Relaxed structures: Al2O3

One point defect at a time was put into Al2O3: O vacancy (site 1 of 3); Al vacancy (5-fold site). The perfect cell has 35 atoms. Its lattice was held, and the atoms relaxed.

Al2O3 (R3m), relaxed in r2SCAN+D3(BJ)-ATM:
{"group": "R3m", "cell": {"a": 2.998, "c": 17.3}, "sites": [["Al", "3a", 0, 0, 0.1931], ["Al", "3a", 0, 0, 0.6934], ["O", "3a", 0, 0, 0.028], ["O", "3a", 0, 0, 0.5821], ["O", "3a", 0, 0, 0.8064]]}

A neutral O vacancy (site 1 of 3) in Al2O3 (R3m), 35-atom cell, relaxed in r2SCAN:
{"group": "R3", "cell": {"a": 7.942, "c": 17.341}, "sites": [["Al", "3a", 0, 0, 0.1948], ["Al", "3a", 0, 0, 0.6932], ["Al", "9b", 0.0465, 0.237, 0.859], ["Al", "9b", 0.0501, 0.2403, 0.36], ["Al", "9b", 0.1438, 0.716, 0.1931], ["Al", "9b", 0.1551, 0.7096, 0.6935], ["O", "3a", 0, 0, 0.582], ["O", "3a", 0, 0, 0.805], ["O", "9b", 0.0494, 0.2393, 0.249], ["O", "9b", 0.0507, 0.2396, 0.4736], ["O", "9b", 0.0532, 0.2422, 0.6943], ["O", "9b", 0.1423, 0.717, 0.0285], ["O", "9b", 0.1459, 0.7102, 0.5819], ["O", "9b", 0.1477, 0.713, 0.8062]]}

A neutral O vacancy (site 1 of 3) in Al2O3 (R3m), 35-atom cell, relaxed in PBEsol:
{"group": "R3", "cell": {"a": 7.979, "c": 17.324}, "sites": [["Al", "3a", 0, 0, 0.195], ["Al", "3a", 0, 0, 0.693], ["Al", "9b", 0.0466, 0.2371, 0.8589], ["Al", "9b", 0.0499, 0.2404, 0.3601], ["Al", "9b", 0.1438, 0.7161, 0.193], ["Al", "9b", 0.1553, 0.7094, 0.6934], ["O", "3a", 0, 0, 0.5819], ["O", "3a", 0, 0, 0.8049], ["O", "9b", 0.0493, 0.2394, 0.249], ["O", "9b", 0.0507, 0.2397, 0.4737], ["O", "9b", 0.0535, 0.2424, 0.6945], ["O", "9b", 0.1421, 0.7168, 0.0287], ["O", "9b", 0.1459, 0.71, 0.5819], ["O", "9b", 0.148, 0.7129, 0.8062]]}

A neutral O vacancy (site 1 of 3) in Al2O3 (R3m), 35-atom cell, relaxed in r2SCAN+D3(BJ)-ATM:
{"group": "R3", "cell": {"a": 7.931, "c": 17.3}, "sites": [["Al", "3a", 0, 0, 0.3068], ["Al", "3a", 0, 0, 0.8051], ["Al", "9b", 0.0428, 0.8219, 0.9731], ["Al", "9b", 0.0493, 0.8104, 0.4735], ["Al", "9b", 0.1428, 0.4296, 0.8077], ["Al", "9b", 0.1432, 0.4263, 0.3066], ["O", "3a", 0, 0, 0.1951], ["O", "3a", 0, 0, 0.418], ["O", "9b", 0.0435, 0.8126, 0.0847], ["O", "9b", 0.0463, 0.8144, 0.8605], ["O", "9b", 0.0505, 0.809, 0.6382], ["O", "9b", 0.1434, 0.4273, 0.4177], ["O", "9b", 0.1443, 0.4244, 0.9723], ["O", "9b", 0.1444, 0.427, 0.1931]]}

A neutral Al vacancy (5-fold site) in Al2O3 (R3m), 35-atom cell, spin-polarized, relaxed in r2SCAN:
{"group": "R3", "cell": {"a": 7.942, "c": 17.341}, "sites": [["Al", "3a", 0, 0, 0.9074], ["Al", "9b", 0.0455, 0.2368, 0.5746], ["Al", "9b", 0.0555, 0.245, 0.0728], ["Al", "9b", 0.1398, 0.7145, 0.4096], ["Al", "9b", 0.142, 0.7128, 0.9068], ["O", "3a", 0, 0, 0.2813], ["O", "3a", 0, 0, 0.5334], ["O", "3a", 0, 0, 0.7434], ["O", "9b", 0.0475, 0.2295, 0.4089], ["O", "9b", 0.0502, 0.2418, 0.9624], ["O", "9b", 0.0529, 0.2519, 0.1841], ["O", "9b", 0.1411, 0.7245, 0.2994], ["O", "9b", 0.142, 0.7161, 0.5219], ["O", "9b", 0.1491, 0.7198, 0.7423]]}

A neutral Al vacancy (5-fold site) in Al2O3 (R3m), 35-atom cell, spin-polarized, relaxed in PBEsol:
{"group": "R3", "cell": {"a": 7.979, "c": 17.324}, "sites": [["Al", "3a", 0, 0, 0.0498], ["Al", "9b", 0.0464, 0.2396, 0.717], ["Al", "9b", 0.0547, 0.2456, 0.2157], ["Al", "9b", 0.1404, 0.7135, 0.0495], ["Al", "9b", 0.141, 0.7168, 0.5518], ["O", "3a", 0, 0, 0.4263], ["O", "3a", 0, 0, 0.6753], ["O", "3a", 0, 0, 0.886], ["O", "9b", 0.0469, 0.2307, 0.5529], ["O", "9b", 0.0503, 0.2409, 0.105], ["O", "9b", 0.0507, 0.2461, 0.3285], ["O", "9b", 0.1418, 0.7211, 0.4407], ["O", "9b", 0.143, 0.7159, 0.6648], ["O", "9b", 0.1478, 0.7189, 0.8852]]}

A neutral Al vacancy (5-fold site) in Al2O3 (R3m), 35-atom cell, spin-polarized, relaxed in r2SCAN+D3(BJ)-ATM:
{"group": "R3", "cell": {"a": 7.931, "c": 17.3}, "sites": [["Al", "3a", 0, 0, 0.3783], ["Al", "9b", 0.0462, 0.8088, 0.0456], ["Al", "9b", 0.0481, 0.8066, 0.5428], ["Al", "9b", 0.1422, 0.4299, 0.3778], ["Al", "9b", 0.1438, 0.4215, 0.8796], ["O", "3a", 0, 0, 0.0041], ["O", "3a", 0, 0, 0.5423], ["O", "3a", 0, 0, 0.7527], ["O", "9b", 0.0496, 0.8087, 0.4306], ["O", "9b", 0.0532, 0.8158, 0.2101], ["O", "9b", 0.0577, 0.8079, 0.653], ["O", "9b", 0.1344, 0.4149, 0.7683], ["O", "9b", 0.1417, 0.4248, 0.99], ["O", "9b", 0.152, 0.4381, 0.5435]]}
